Relaxed structures: PdNi3Si4

In PdNi3Si4, every Ni atom was replaced by Ru or Pt. Each began in the structure of PdNi3Si4, and the atoms and the lattice relaxed within its symmetry.

PdRu3Si4 (Amm2), held on the lattice of PdNi3Si4, relaxed in PBEsol (VASP):
{"group": "Amm2", "cell": {"a": 3.294, "b": 6.117, "c": 9.533}, "sites": [["Pd", "2b", 0.5, 0, 0.5822], ["Ru", "2b", 0.5, 0, 0.0859], ["Ru", "4d", 0, 0.2383, 0.915], ["Si", "2b", 0.5, 0, 0.3245], ["Si", "2b", 0.5, 0, 0.8241], ["Si", "4d", 0, 0.2381, 0.1767]]}
